Relaxed structures: Hf6ZrN7

In Hf6ZrN7, one N atom in 21 (site 3 of 4) was replaced by C, O or S. All runs used one cell of 42 atoms, in which the atoms and the lattice relaxed.

Hf6ZrN7 (C2/m), relaxed in PBEsol:
{"group": "C2/m", "cell": {"a": 5.519, "b": 3.186, "c": 18.343, "beta": 95.78}, "sites": [["Hf", "4i", 0.071, 0, 0.2133], ["Hf", "4i", 0.1428, 0.5, 0.9288], ["Hf", "4i", 0.2144, 0, 0.6434], ["N", "2a", 0, 0, 0], ["N", "4i", 0.0717, 0.5, 0.7151], ["N", "4i", 0.1418, 0, 0.4254], ["N", "4i", 0.2141, 0.5, 0.1424], ["Zr", "2d", 0, 0.5, 0.5]]}

Hf6ZrN7 (C2/m), relaxed in HSE06:
{"group": "C2/m", "cell": {"a": 5.542, "b": 3.199, "c": 18.415, "beta": 95.75}, "sites": [["Hf", "4i", 0.0709, 0, 0.2133], ["Hf", "4i", 0.1427, 0.5, 0.9287], ["Hf", "4i", 0.2143, 0, 0.6431], ["N", "2a", 0, 0, 0], ["N", "4i", 0.0717, 0.5, 0.7149], ["N", "4i", 0.1418, 0, 0.4253], ["N", "4i", 0.2142, 0.5, 0.1425], ["Zr", "2d", 0, 0.5, 0.5]]}

C substituting for N (site 3 of 4) in Hf6ZrN7 (C2/m), 1 in 21, relaxed in r2SCAN:
42
Lattice="-4.8147 -2.7804 0.0005 -4.8141 2.7794 0.001 1.6076 -0.9282 -18.3694" pbc="T T T"
Hf -3.18 -1.871 -17.056
Hf -6.415 -1.825 -17.054
Hf -4.837 0.908 -17.054
C -6.417 -0.002 -15.755
N -3.207 -0.002 -15.754
N 0.002 -0.002 -15.755
Hf -1.603 -0.959 -14.463
Hf -7.995 -0.912 -14.462
Hf -4.84 -0.912 -14.461
N -6.417 -1.852 -13.117
N -3.205 -1.856 -13.119
N -4.814 0.923 -13.117
Hf -6.418 -0.001 -11.784
Hf -3.207 -0.002 -11.813
Hf 0.003 -0.001 -11.814
N -4.808 -0.931 -10.567
N -1.604 -0.924 -10.567
N -3.212 1.851 -10.567
Zr -3.21 -1.854 -9.178
Zr -4.812 0.926 -9.182
Zr -1.603 0.924 -9.183
N -6.417 -0.002 -7.791
N -3.208 -0.001 -7.789
N 0.001 -0.001 -7.79
Hf -4.814 -0.927 -6.548
Hf -1.603 -0.927 -6.549
Hf -3.209 1.851 -6.548
N -3.21 -1.854 -5.235
N -4.813 0.926 -5.236
N -1.604 0.925 -5.237
Hf -6.418 -0.001 -3.913
Hf -3.208 0 -3.91
Hf 0.001 -0.001 -3.911
N -4.821 -0.924 -2.618
N -1.598 -0.924 -2.619
N -3.208 1.846 -2.618
Hf -3.209 -1.854 -1.347
Hf -4.815 0.927 -1.317
Hf -1.606 0.927 -1.317
N -4.815 -2.78 -0.02
N -6.42 0 -0.019
N -3.21 -0.001 -0.02

C substituting for N (site 3 of 4) in Hf6ZrN7 (C2/m), 1 in 21, relaxed in PBEsol:
42
Lattice="-4.7873 -2.7646 0.001 -4.7867 2.7636 0.002 1.6014 -0.9246 -18.2613" pbc="T T T"
Hf -3.168 -1.857 -16.959
Hf -6.376 -1.826 -16.956
Hf -4.799 0.906 -16.956
C -6.378 -0.004 -15.659
N -3.186 -0.003 -15.659
N 0.005 -0.003 -15.66
Hf -7.956 -0.913 -14.366
Hf -4.801 -0.914 -14.365
Hf -1.592 -0.945 -14.368
N -6.378 -1.843 -13.039
N -3.185 -1.847 -13.041
N -4.785 0.917 -13.039
Hf -6.38 -0.002 -11.72
Hf -3.187 -0.003 -11.741
Hf 0.005 -0.002 -11.742
N -4.78 -0.926 -10.485
N -1.593 -0.92 -10.486
N -3.191 1.839 -10.485
Zr -3.189 -1.844 -9.124
Zr -4.783 0.92 -9.126
Zr -1.593 0.919 -9.127
N -6.379 -0.003 -7.762
N -3.189 -0.001 -7.761
N 0.002 -0.002 -7.762
Hf -4.786 -0.923 -6.51
Hf -1.593 -0.922 -6.511
Hf -3.189 1.841 -6.51
N -3.191 -1.843 -5.205
N -4.785 0.92 -5.205
N -1.594 0.92 -5.206
Hf -6.381 -0.002 -3.896
Hf -3.189 -0.001 -3.895
Hf 0.001 -0.001 -3.896
N -4.791 -0.92 -2.605
N -1.591 -0.92 -2.606
N -3.19 1.837 -2.605
Hf -3.19 -1.844 -1.329
Hf -4.788 0.921 -1.308
Hf -1.596 0.922 -1.309
N -4.786 -2.763 -0.018
N -6.384 0 -0.016
N -3.192 -0.002 -0.018

C substituting for N (site 3 of 4) in Hf6ZrN7 (C2/m), 1 in 21, relaxed in HSE06:
42
Lattice="-4.8081 -2.7767 0.0002 -4.8075 2.7756 0.0005 1.6039 -0.926 -18.3328" pbc="T T T"
Hf -3.176 -1.868 -17.023
Hf -6.408 -1.821 -17.02
Hf -4.832 0.907 -17.02
C -6.409 -0.001 -15.722
N -3.204 -0.001 -15.72
N 0.001 -0.001 -15.72
Hf -1.603 -0.958 -14.428
Hf -7.985 -0.91 -14.428
Hf -4.836 -0.91 -14.427
N -3.202 -1.853 -13.086
N -6.409 -1.849 -13.085
N -4.809 0.922 -13.085
Hf -6.41 -0.001 -11.751
Hf -3.204 -0.001 -11.782
Hf 0.002 -0.001 -11.783
N -4.803 -0.929 -10.53
N -1.604 -0.922 -10.531
N -3.208 1.849 -10.531
Zr -3.207 -1.85 -9.159
Zr -4.805 0.925 -9.165
Zr -1.602 0.923 -9.165
N -6.409 -0.001 -7.791
N -3.204 0 -7.789
N 0.001 -0.001 -7.789
Hf -4.808 -0.926 -6.543
Hf -1.601 -0.924 -6.544
Hf -3.205 1.848 -6.543
N -3.206 -1.851 -5.232
N -4.807 0.925 -5.234
N -1.602 0.924 -5.234
Hf -6.41 -0.001 -3.911
Hf -3.204 0 -3.907
Hf 0 -0.001 -3.907
N -4.815 -0.922 -2.617
N -1.596 -0.923 -2.617
N -3.204 1.843 -2.617
Hf -3.205 -1.851 -1.349
Hf -4.809 0.926 -1.316
Hf -1.604 0.925 -1.316
N -4.808 -2.776 -0.02
N -6.411 0 -0.019
N -3.206 -0.001 -0.02

O substituting for N (site 3 of 4) in Hf6ZrN7 (C2/m), 1 in 21, relaxed in r2SCAN:
42
Lattice="-4.8086 -2.7752 -0.0003 -4.8095 2.7768 -0.0006 1.6015 -0.9246 -18.3648" pbc="T T T"
N -3.188 -3.688 -18.356
N -4.83 -0.912 -18.36
N -1.605 -0.947 -18.356
Hf -3.287 -1.803 -17.099
Hf -1.605 0.837 -17.095
Hf -4.733 0.972 -17.095
N -4.81 -2.773 -15.756
O -6.413 0.001 -15.752
N -3.209 0 -15.756
Hf -4.727 -0.972 -14.413
Hf -1.605 -0.832 -14.416
Hf -3.288 1.806 -14.416
N -3.192 -1.858 -13.141
N -6.412 -1.831 -13.144
N -4.826 0.917 -13.144
Hf -6.414 0.002 -11.851
Hf -3.206 0.002 -11.801
Hf -0.002 -0.001 -11.801
N -8.007 -0.92 -10.562
N -4.82 -0.918 -10.562
N -1.603 -0.934 -10.562
Zr -3.207 -1.849 -9.185
Zr -4.809 0.929 -9.178
Zr -1.605 0.924 -9.178
N -4.809 -2.774 -7.795
N -6.413 0.002 -7.799
N -3.207 0 -7.795
Hf -8.015 -0.923 -6.546
Hf -4.809 -0.925 -6.546
Hf -1.604 -0.925 -6.546
N -3.205 -1.851 -5.229
N -6.412 -1.847 -5.232
N -4.811 0.925 -5.232
Hf -6.412 0.001 -3.91
Hf -3.205 0.004 -3.919
Hf -0.002 -0.003 -3.919
N -8.016 -0.913 -2.619
N -4.798 -0.931 -2.618
N -1.613 -0.93 -2.619
Hf -3.205 -1.85 -1.278
Hf -4.808 0.929 -1.323
Hf -1.605 0.923 -1.322

O substituting for N (site 3 of 4) in Hf6ZrN7 (C2/m), 1 in 21, relaxed in PBEsol:
42
Lattice="-4.7815 -2.7588 0 -4.7831 2.7615 0 1.5945 -0.9206 -18.2559" pbc="T T T"
N -4.796 -0.911 -18.251
N -3.173 -3.671 -18.248
N -1.594 -0.936 -18.248
Hf -3.258 -1.799 -16.991
Hf -1.594 0.842 -16.987
Hf -4.715 0.96 -16.987
N -4.781 -2.758 -15.659
O -6.376 0.001 -15.657
N -3.189 0 -15.659
Hf -4.709 -0.961 -14.327
Hf -1.595 -0.839 -14.33
Hf -3.259 1.801 -14.33
N -6.375 -1.824 -13.063
N -3.176 -1.846 -13.06
N -4.794 0.914 -13.063
Hf -6.377 0.002 -11.773
Hf -3.187 0.002 -11.732
Hf 0 -0.001 -11.732
N -7.963 -0.915 -10.484
N -4.79 -0.914 -10.485
N -1.593 -0.928 -10.484
Zr -3.188 -1.839 -9.13
Zr -4.782 0.923 -9.124
Zr -1.596 0.919 -9.124
N -4.781 -2.758 -7.765
N -6.376 0.002 -7.767
N -3.189 0 -7.765
Hf -7.97 -0.917 -6.509
Hf -4.781 -0.919 -6.509
Hf -1.594 -0.92 -6.509
N -6.375 -1.837 -5.202
N -3.187 -1.84 -5.2
N -4.783 0.92 -5.202
Hf -6.376 0.002 -3.892
Hf -3.187 0.003 -3.899
Hf -0.001 -0.002 -3.899
N -7.971 -0.909 -2.603
N -4.773 -0.924 -2.603
N -1.602 -0.923 -2.604
Hf -3.187 -1.84 -1.275
Hf -4.782 0.924 -1.314
Hf -1.596 0.919 -1.314

O substituting for N (site 3 of 4) in Hf6ZrN7 (C2/m), 1 in 21, relaxed in HSE06:
42
Lattice="-4.8015 -2.7709 -0.0002 -4.8027 2.7728 -0.0003 1.5999 -0.9237 -18.3279" pbc="T T T"
N -7.987 -0.911 -18.319
N -4.82 -0.912 -18.323
N -1.602 -0.943 -18.319
Hf -3.281 -1.801 -17.062
Hf -1.603 0.835 -17.057
Hf -4.726 0.971 -17.058
N -4.802 -2.768 -15.721
O -6.402 0.001 -15.713
N -3.204 0 -15.721
Hf -4.72 -0.97 -14.38
Hf -1.601 -0.83 -14.382
Hf -3.283 1.802 -14.382
N -3.188 -1.855 -13.108
N -6.402 -1.83 -13.112
N -4.817 0.917 -13.112
Hf -6.403 0.001 -11.822
Hf -3.201 0.003 -11.767
Hf -0.002 -0.001 -11.767
N -7.994 -0.918 -10.525
N -4.813 -0.916 -10.526
N -1.6 -0.933 -10.525
Zr -3.202 -1.847 -9.169
Zr -4.803 0.927 -9.159
Zr -1.603 0.924 -9.159
N -4.802 -2.77 -7.794
N -6.404 0.002 -7.798
N -3.202 0 -7.794
Hf -8.003 -0.92 -6.54
Hf -4.802 -0.923 -6.54
Hf -1.602 -0.925 -6.54
N -6.402 -1.844 -5.228
N -3.199 -1.848 -5.225
N -4.805 0.924 -5.228
Hf -6.402 0.001 -3.905
Hf -3.2 0.003 -3.918
Hf -0.001 -0.003 -3.917
N -8.005 -0.91 -2.618
N -4.79 -0.93 -2.617
N -1.612 -0.929 -2.617
Hf -3.201 -1.847 -1.274
Hf -4.8 0.928 -1.323
Hf -1.603 0.921 -1.323

S substituting for N (site 3 of 4) in Hf6ZrN7 (C2/m), 1 in 21, relaxed in r2SCAN:
42
Lattice="-4.8416 -2.795 -0.0001 -4.842 2.7955 -0.0001 1.6136 -0.9316 -18.5076" pbc="T T T"
Hf -3.377 -1.777 -17.326
Hf -1.614 0.762 -17.325
Hf -4.695 1.017 -17.325
N -4.842 -2.794 -15.88
S -6.456 0 -15.873
N -3.229 0 -15.88
Hf -4.687 -1.021 -14.432
Hf -1.616 -0.756 -14.431
Hf -3.381 1.777 -14.431
N -3.186 -1.887 -13.141
N -6.455 -1.815 -13.142
N -4.884 0.908 -13.142
Hf -6.457 0.001 -11.883
Hf -3.228 0 -11.827
Hf 0 0 -11.827
N -8.066 -0.93 -10.59
N -4.846 -0.929 -10.588
N -1.613 -0.936 -10.59
Zr -3.228 -1.863 -9.217
Zr -4.84 0.935 -9.213
Zr -1.616 0.928 -9.213
N -4.841 -2.794 -7.84
N -6.456 0.001 -7.841
N -3.228 -0.001 -7.84
Hf -4.842 -0.931 -6.598
Hf -1.613 -0.931 -6.598
Hf -3.228 1.863 -6.598
N -6.455 -1.861 -5.29
N -3.227 -1.864 -5.287
N -4.843 0.931 -5.29
Hf -6.454 0 -3.977
Hf -3.226 0.006 -3.983
Hf -0.004 -0.004 -3.983
N -8.07 -0.925 -2.691
N -4.836 -0.935 -2.693
N -1.619 -0.934 -2.691
Hf -4.842 0.934 -1.396
Hf -1.615 0.931 -1.396
Hf -3.227 -1.864 -1.35
N -4.794 -2.767 -0.094
N -3.229 -0.055 -0.094
N -6.503 0.028 -0.096

S substituting for N (site 3 of 4) in Hf6ZrN7 (C2/m), 1 in 21, relaxed in PBEsol:
42
Lattice="-4.8134 -2.7779 0.0001 -4.8144 2.7796 0.0002 1.6054 -0.9269 -18.3915" pbc="T T T"
Hf -3.345 -1.773 -17.205
Hf -1.603 0.77 -17.204
Hf -4.678 1.004 -17.204
N -4.812 -2.777 -15.776
S -6.418 0.001 -15.771
N -3.209 -0.001 -15.776
Hf -4.672 -1.007 -14.346
Hf -1.606 -0.766 -14.346
Hf -3.349 1.774 -14.346
N -3.171 -1.874 -13.061
N -6.417 -1.809 -13.063
N -4.851 0.905 -13.063
Hf -6.419 0.002 -11.802
Hf -3.209 0 -11.754
Hf 0.001 0 -11.754
N -8.02 -0.924 -10.51
N -4.817 -0.924 -10.509
N -1.603 -0.929 -10.51
Zr -3.208 -1.853 -9.161
Zr -4.813 0.929 -9.157
Zr -1.606 0.925 -9.157
N -4.813 -2.778 -7.807
N -6.419 0.001 -7.807
N -3.209 0 -7.807
Hf -4.813 -0.926 -6.558
Hf -1.604 -0.926 -6.558
Hf -3.209 1.853 -6.558
N -6.418 -1.85 -5.257
N -3.208 -1.853 -5.257
N -4.815 0.926 -5.257
Hf -6.419 0.001 -3.956
Hf -3.208 0.003 -3.961
Hf -0.001 -0.003 -3.961
N -8.023 -0.921 -2.673
N -4.81 -0.928 -2.674
N -1.608 -0.927 -2.673
Hf -4.814 0.928 -1.387
Hf -1.606 0.926 -1.387
Hf -3.208 -1.853 -1.344
N -4.773 -2.754 -0.089
N -6.459 0.024 -0.09
N -3.21 -0.046 -0.089

S substituting for N (site 3 of 4) in Hf6ZrN7 (C2/m), 1 in 21, relaxed in HSE06:
42
Lattice="-4.834 -2.7902 0.0001 -4.8346 2.7913 0.0001 1.6119 -0.9306 -18.4697" pbc="T T T"
Hf -3.367 -1.777 -17.283
Hf -1.611 0.765 -17.282
Hf -4.691 1.013 -17.282
N -4.833 -2.789 -15.844
S -6.445 0 -15.836
N -3.223 -0.001 -15.844
Hf -4.682 -1.018 -14.402
Hf -1.612 -0.758 -14.401
Hf -3.373 1.776 -14.401
N -3.184 -1.883 -13.11
N -6.445 -1.815 -13.112
N -4.872 0.908 -13.112
Hf -6.446 0.001 -11.854
Hf -3.222 0 -11.796
Hf 0.001 0 -11.796
N -8.053 -0.928 -10.556
N -4.839 -0.927 -10.553
N -1.611 -0.935 -10.556
Zr -3.222 -1.861 -9.199
Zr -4.832 0.934 -9.195
Zr -1.614 0.927 -9.195
N -4.833 -2.79 -7.839
N -6.446 0.001 -7.841
N -3.223 -0.001 -7.839
Hf -4.835 -0.929 -6.592
Hf -1.611 -0.93 -6.591
Hf -3.223 1.86 -6.591
N -6.445 -1.857 -5.285
N -3.221 -1.861 -5.282
N -4.836 0.929 -5.285
Hf -6.444 0 -3.972
Hf -3.221 0.006 -3.98
Hf -0.004 -0.005 -3.98
N -8.057 -0.923 -2.687
N -4.828 -0.933 -2.689
N -1.617 -0.933 -2.687
Hf -4.834 0.932 -1.394
Hf -1.613 0.929 -1.394
Hf -3.222 -1.861 -1.345
N -4.791 -2.765 -0.091
N -6.489 0.026 -0.093
N -3.223 -0.05 -0.091
